Relaxed structures: La2Ni4AuSb3

One point defect at a time was put into La2Ni4AuSb3: Ni vacancy (site 1 of 3); La vacancy; Sb interstitial. The perfect cell has 30 atoms. Its lattice was held, and the atoms relaxed.

A neutral Ni vacancy (site 1 of 3) in La2Ni4AuSb3 (P-4m2), 30-atom cell, relaxed in r2SCAN:
{"group": "C222", "cell": {"a": 6.29, "b": 18.871, "c": 9.985}, "sites": [["Au", "2c", 0, 0.5, 0.5], ["Au", "4h", 0, 0.1646, 0.5], ["La", "4k", 0.25, 0.25, 0.7544], ["La", "8l", 0.2487, 0.082, 0.2395], ["Ni", "2b", 0, 0.5, 0], ["Ni", "4g", 0, 0.1688, 0], ["Ni", "4g", 0, 0.3284, 0], ["Ni", "4k", 0.25, 0.25, 0.382], ["Ni", "8l", 0.2497, 0.4176, 0.6267], ["Sb", "2d", 0, 0, 0.5], ["Sb", "4h", 0, 0.3354, 0.5], ["Sb", "4k", 0.25, 0.25, 0.132], ["Sb", "8l", 0.2465, 0.4143, 0.8773]]}

A neutral Ni vacancy (site 1 of 3) in La2Ni4AuSb3 (P-4m2), 30-atom cell, relaxed in PBEsol:
{"group": "C222", "cell": {"a": 6.216, "b": 18.649, "c": 9.933}, "sites": [["Au", "2c", 0, 0.5, 0.5], ["Au", "4h", 0, 0.1642, 0.5], ["La", "4k", 0.25, 0.25, 0.7536], ["La", "8l", 0.249, 0.4178, 0.241], ["Ni", "2b", 0, 0.5, 0], ["Ni", "4g", 0, 0.1697, 0], ["Ni", "4g", 0, 0.3294, 0], ["Ni", "4k", 0.25, 0.25, 0.3813], ["Ni", "8l", 0.2499, 0.4178, 0.6296], ["Sb", "2d", 0, 0, 0.5], ["Sb", "4h", 0, 0.3356, 0.5], ["Sb", "4k", 0.25, 0.25, 0.1328], ["Sb", "8l", 0.2488, 0.0845, 0.879]]}

A neutral La vacancy in La2Ni4AuSb3 (P-4m2), 30-atom cell, relaxed in r2SCAN:
29
Lattice="4.448 4.448 0 -4.448 8.8959 0 0 0 9.9847" pbc="T T T"
Ni 2.117 6.566 0.003
Ni 0 8.896 0
Ni -2.117 11.225 0.003
Sb -2.161 4.39 1.236
Sb -2.287 8.954 1.236
Sb 2.224 4.448 1.385
La -0.022 6.687 2.453
La 0.022 11.105 2.453
Ni -2.179 8.856 3.729
Ni 2.179 8.936 3.729
Ni 2.224 4.448 3.85
Sb 0.03 0.086 4.925
Sb -0.03 4.361 4.925
Au 2.154 2.19 4.974
Au -2.224 6.672 5.043
Au 2.294 6.706 4.974
Sb 0 8.896 5.012
Ni 0.05 6.623 6.165
Ni -0.05 11.169 6.165
Ni 0 2.224 6.358
La -2.187 4.423 7.54
La 2.224 4.448 7.505
La -2.261 8.921 7.54
Sb -0.032 6.706 8.666
Sb 0.032 11.086 8.666
Sb 0 2.224 8.867
Ni 4.331 4.339 9.982
Ni 0.117 4.556 9.982
Ni -2.224 6.672 9.974

A neutral La vacancy in La2Ni4AuSb3 (P-4m2), 30-atom cell, relaxed in PBEsol:
29
Lattice="4.3957 4.3957 0 -4.3957 8.7914 0 0 0 9.9334" pbc="T T T"
Ni 0 8.791 0.005
Sb -2.125 4.33 1.222
Sb -2.271 8.857 1.222
Sb 2.198 4.396 1.389
La -0.027 6.617 2.451
La 0.027 10.965 2.451
Ni -2.149 8.743 3.686
Ni 2.149 8.84 3.686
Ni 2.198 4.396 3.825
Sb 0.034 0.092 4.9
Au 2.119 2.157 4.943
Sb -0.034 4.304 4.9
Au 2.277 6.634 4.943
Au -2.198 6.594 5.025
Sb 0 8.791 4.992
Ni 0.059 6.541 6.139
Ni -0.059 11.042 6.139
Ni 0 2.198 6.366
La -2.155 4.363 7.498
La 2.198 4.396 7.462
La -2.241 8.824 7.498
Sb -0.043 6.638 8.605
Sb 0.043 10.945 8.605
Sb 0 2.198 8.852
Ni 0.117 4.522 9.927
Ni 2.072 6.487 9.932
Ni -2.198 6.594 9.926
Ni -2.072 11.095 9.932
Ni -0.117 13.061 9.927

A neutral Sb interstitial in La2Ni4AuSb3 (P-4m2), 30-atom cell, relaxed in r2SCAN:
31
Lattice="4.448 4.448 0 -4.448 8.8959 0 0 0 9.9847" pbc="T T T"
Ni -2.05 6.581 0.043
Ni -0.122 8.909 0.018
Ni 4.248 4.49 0.088
Ni -2.067 11.139 0.058
Sb 1.966 4.521 1.218
Sb -2.285 8.855 1.229
Sb 2.104 8.85 1.265
La -0.52 2.16 2.489
La -0.079 6.673 2.5
La 0.46 11.103 2.523
Au 2.202 2.274 2.674
Ni -2.216 4.445 3.768
Ni 2.177 4.479 3.935
Ni -2.153 8.907 3.898
Sb -0.071 4.491 5.086
Au -2.202 6.668 5.115
Au 2.218 6.701 5.13
Sb 0.092 8.842 5.095
Sb -4.421 8.885 5.078
Sb -2.207 11.117 5.315
Ni 0.006 2.229 6.301
Ni 0.006 6.662 6.331
Ni 0.019 11.105 6.324
La -2.182 4.458 7.644
La 2.285 4.486 7.669
La -2.158 8.86 7.678
Sb 0.125 2.216 8.774
Sb 0.11 6.666 8.78
Sb 0.109 11.148 8.808
Ni -0.217 4.419 9.972
Ni 2.376 6.717 9.973

A neutral Sb interstitial in La2Ni4AuSb3 (P-4m2), 30-atom cell, relaxed in PBEsol:
31
Lattice="4.3957 4.3957 0 -4.3957 8.7914 0 0 0 9.9334" pbc="T T T"
Ni -2.013 6.51 0.047
Ni -0.159 8.819 0.008
Ni 4.167 4.435 0.091
Ni -2.013 11.013 0.072
Sb 1.907 4.471 1.214
Sb 2.042 8.735 1.235
Sb -2.299 8.752 1.218
La -0.53 2.143 2.475
La -0.096 6.597 2.493
La 0.453 10.959 2.53
Au 2.167 2.245 2.672
Ni -2.186 4.389 3.713
Ni 2.152 4.447 3.885
Ni -2.117 8.782 3.856
Sb -4.364 8.783 5.046
Sb -0.069 4.443 5.061
Au -2.165 6.575 5.091
Au 2.191 6.631 5.106
Sb 0.101 8.733 5.074
Sb -2.177 10.991 5.297
Ni 0.002 2.204 6.287
Ni 0.012 6.583 6.333
Ni 0.031 10.976 6.306
La -2.148 4.405 7.607
La 2.266 4.442 7.621
La -2.12 8.751 7.624
Sb 0.166 2.183 8.733
Sb 0.133 6.592 8.754
Sb 0.129 11.027 8.763
Ni -0.24 4.361 9.908
Ni 2.382 6.62 9.916
